Relaxed structures: MgTiRh4Zn2

In MgTiRh4Zn2, one Zn atom in 8 (site 1 of 2) was replaced by Al, Ga or Cd. All runs used one cell of 32 atoms, in which the atoms and the lattice relaxed.

MgTiRh4Zn2 (P4/mmm), relaxed in r2SCAN+SOC:
{"group": "P4/mmm", "cell": {"a": 4.271, "c": 6.078}, "sites": [["Mg", "1a", 0, 0, 0], ["Rh", "4i", 0, 0.5, 0.2545], ["Ti", "1d", 0.5, 0.5, 0.5], ["Zn", "1b", 0, 0, 0.5], ["Zn", "1c", 0.5, 0.5, 0]]}

MgTiRh4Zn2 (P4/mmm), relaxed in HSE06:
{"group": "P4/mmm", "cell": {"a": 4.269, "c": 6.08}, "sites": [["Mg", "1a", 0, 0, 0], ["Rh", "4i", 0, 0.5, 0.2555], ["Ti", "1d", 0.5, 0.5, 0.5], ["Zn", "1b", 0, 0, 0.5], ["Zn", "1c", 0.5, 0.5, 0]]}

Al substituting for Zn (site 1 of 2) in MgTiRh4Zn2 (P4/mmm), 1 in 8, relaxed in r2SCAN:
{"group": "I4/mmm", "cell": {"a": 8.539, "c": 12.159}, "sites": [["Al", "2a", 0, 0, 0], ["Mg", "4d", 0, 0.5, 0.25], ["Mg", "4e", 0, 0, 0.2509], ["Rh", "16n", 0, 0.2479, 0.1216], ["Rh", "16n", 0, 0.2503, 0.377], ["Ti", "8h", 0.248, 0.248, 0.5], ["Zn", "2b", 0, 0, 0.5], ["Zn", "4c", 0, 0.5, 0], ["Zn", "8f", 0.25, 0.25, 0.25]]}

Al substituting for Zn (site 1 of 2) in MgTiRh4Zn2 (P4/mmm), 1 in 8, relaxed in PBEsol:
{"group": "I4/mmm", "cell": {"a": 8.5, "c": 12.123}, "sites": [["Al", "2a", 0, 0, 0], ["Mg", "4d", 0, 0.5, 0.25], ["Mg", "4e", 0, 0, 0.251], ["Rh", "16n", 0, 0.2481, 0.1215], ["Rh", "16n", 0, 0.2503, 0.3771], ["Ti", "8h", 0.2479, 0.2479, 0.5], ["Zn", "2b", 0, 0, 0.5], ["Zn", "4c", 0, 0.5, 0], ["Zn", "8f", 0.25, 0.25, 0.25]]}

Al substituting for Zn (site 1 of 2) in MgTiRh4Zn2 (P4/mmm), 1 in 8, relaxed in r2SCAN+SOC:
{"group": "I4/mmm", "cell": {"a": 8.538, "c": 12.164}, "sites": [["Al", "2a", 0, 0, 0], ["Mg", "4d", 0, 0.5, 0.25], ["Mg", "4e", 0, 0, 0.2509], ["Rh", "16n", 0, 0.2479, 0.1216], ["Rh", "16n", 0, 0.2503, 0.377], ["Ti", "8h", 0.248, 0.248, 0.5], ["Zn", "2b", 0, 0, 0.5], ["Zn", "4c", 0, 0.5, 0], ["Zn", "8f", 0.25, 0.25, 0.25]]}

Al substituting for Zn (site 1 of 2) in MgTiRh4Zn2 (P4/mmm), 1 in 8, relaxed in HSE06:
{"group": "I4/mmm", "cell": {"a": 8.533, "c": 12.156}, "sites": [["Al", "2a", 0, 0, 0], ["Mg", "4d", 0, 0.5, 0.25], ["Mg", "4e", 0, 0, 0.2513], ["Rh", "16n", 0, 0.2472, 0.121], ["Rh", "16n", 0, 0.2504, 0.3774], ["Ti", "8h", 0.2481, 0.2481, 0.5], ["Zn", "2b", 0, 0, 0.5], ["Zn", "4c", 0, 0.5, 0], ["Zn", "8f", 0.25, 0.25, 0.25]]}

Ga substituting for Zn (site 1 of 2) in MgTiRh4Zn2 (P4/mmm), 1 in 8, relaxed in r2SCAN:
{"group": "I4/mmm", "cell": {"a": 8.54, "c": 12.165}, "sites": [["Ga", "2a", 0, 0, 0], ["Mg", "4d", 0, 0.5, 0.25], ["Mg", "4e", 0, 0, 0.2512], ["Rh", "16n", 0, 0.2486, 0.1221], ["Rh", "16n", 0, 0.2504, 0.3771], ["Ti", "8h", 0.2484, 0.2484, 0.5], ["Zn", "2b", 0, 0, 0.5], ["Zn", "4c", 0, 0.5, 0], ["Zn", "8f", 0.25, 0.25, 0.25]]}

Ga substituting for Zn (site 1 of 2) in MgTiRh4Zn2 (P4/mmm), 1 in 8, relaxed in PBEsol:
{"group": "I4/mmm", "cell": {"a": 8.501, "c": 12.127}, "sites": [["Ga", "2a", 0, 0, 0], ["Mg", "4d", 0, 0.5, 0.25], ["Mg", "4e", 0, 0, 0.2512], ["Rh", "16n", 0, 0.2487, 0.1219], ["Rh", "16n", 0, 0.2504, 0.3772], ["Ti", "8h", 0.2483, 0.2483, 0.5], ["Zn", "2b", 0, 0, 0.5], ["Zn", "4c", 0, 0.5, 0], ["Zn", "8f", 0.25, 0.25, 0.25]]}

Ga substituting for Zn (site 1 of 2) in MgTiRh4Zn2 (P4/mmm), 1 in 8, relaxed in r2SCAN+SOC:
{"group": "I4/mmm", "cell": {"a": 8.539, "c": 12.169}, "sites": [["Ga", "2a", 0, 0, 0], ["Mg", "4d", 0, 0.5, 0.25], ["Mg", "4e", 0, 0, 0.2512], ["Rh", "16n", 0, 0.2486, 0.1221], ["Rh", "16n", 0, 0.2504, 0.3771], ["Ti", "8h", 0.2484, 0.2484, 0.5], ["Zn", "2b", 0, 0, 0.5], ["Zn", "4c", 0, 0.5, 0], ["Zn", "8f", 0.25, 0.25, 0.25]]}

Ga substituting for Zn (site 1 of 2) in MgTiRh4Zn2 (P4/mmm), 1 in 8, relaxed in HSE06:
{"group": "I4/mmm", "cell": {"a": 8.535, "c": 12.161}, "sites": [["Ga", "2a", 0, 0, 0], ["Mg", "4d", 0, 0.5, 0.25], ["Mg", "4e", 0, 0, 0.2514], ["Rh", "16n", 0, 0.2481, 0.1215], ["Rh", "16n", 0, 0.2504, 0.3775], ["Ti", "8h", 0.2484, 0.2484, 0.5], ["Zn", "2b", 0, 0, 0.5], ["Zn", "4c", 0, 0.5, 0], ["Zn", "8f", 0.25, 0.25, 0.25]]}

Cd substituting for Zn (site 1 of 2) in MgTiRh4Zn2 (P4/mmm), 1 in 8, relaxed in r2SCAN:
{"group": "I4/mmm", "cell": {"a": 8.589, "c": 12.184}, "sites": [["Cd", "2a", 0, 0, 0], ["Mg", "4d", 0, 0.5, 0.25], ["Mg", "4e", 0, 0, 0.2494], ["Rh", "16n", 0, 0.2493, 0.3775], ["Rh", "16n", 0, 0.2564, 0.1254], ["Ti", "8h", 0.2478, 0.2478, 0.5], ["Zn", "2b", 0, 0, 0.5], ["Zn", "4c", 0, 0.5, 0], ["Zn", "8f", 0.25, 0.25, 0.25]]}

Cd substituting for Zn (site 1 of 2) in MgTiRh4Zn2 (P4/mmm), 1 in 8, relaxed in PBEsol:
{"group": "I4/mmm", "cell": {"a": 8.549, "c": 12.14}, "sites": [["Cd", "2a", 0, 0, 0], ["Mg", "4d", 0, 0.5, 0.25], ["Mg", "4e", 0, 0, 0.2492], ["Rh", "16n", 0, 0.2494, 0.3777], ["Rh", "16n", 0, 0.2564, 0.1252], ["Ti", "8h", 0.2481, 0.2481, 0.5], ["Zn", "2b", 0, 0, 0.5], ["Zn", "4c", 0, 0.5, 0], ["Zn", "8f", 0.25, 0.25, 0.25]]}

Cd substituting for Zn (site 1 of 2) in MgTiRh4Zn2 (P4/mmm), 1 in 8, relaxed in r2SCAN+SOC:
{"group": "I4/mmm", "cell": {"a": 8.592, "c": 12.176}, "sites": [["Cd", "2a", 0, 0, 0], ["Mg", "4d", 0, 0.5, 0.25], ["Mg", "4e", 0, 0, 0.2494], ["Rh", "16n", 0, 0.2493, 0.3775], ["Rh", "16n", 0, 0.2564, 0.1254], ["Ti", "8h", 0.2479, 0.2479, 0.5], ["Zn", "2b", 0, 0, 0.5], ["Zn", "4c", 0, 0.5, 0], ["Zn", "8f", 0.25, 0.25, 0.25]]}

Cd substituting for Zn (site 1 of 2) in MgTiRh4Zn2 (P4/mmm), 1 in 8, relaxed in HSE06:
{"group": "I4/mmm", "cell": {"a": 8.586, "c": 12.18}, "sites": [["Cd", "2a", 0, 0, 0], ["Mg", "4d", 0, 0.5, 0.25], ["Mg", "4e", 0, 0, 0.2494], ["Rh", "16n", 0, 0.2493, 0.378], ["Rh", "16n", 0, 0.2562, 0.1249], ["Ti", "8h", 0.2478, 0.2478, 0.5], ["Zn", "2b", 0, 0, 0.5], ["Zn", "4c", 0, 0.5, 0], ["Zn", "8f", 0.25, 0.25, 0.25]]}
